Relaxed structures: Li2Se

In Li2Se, a fraction x of the Se atoms was replaced by S. Every composition used one cell of 12 atoms with 4 of these sites, and the atoms and the lattice relaxed.

Li4SeS (P4/mmm), relaxed in MS2 (GPAW):
{"group": "P4/mmm", "cell": {"a": 4.11, "c": 5.828}, "sites": [["Li", "4i", 0, 0.5, 0.2413], ["S", "1a", 0, 0, 0], ["Se", "1d", 0.5, 0.5, 0.5]]}
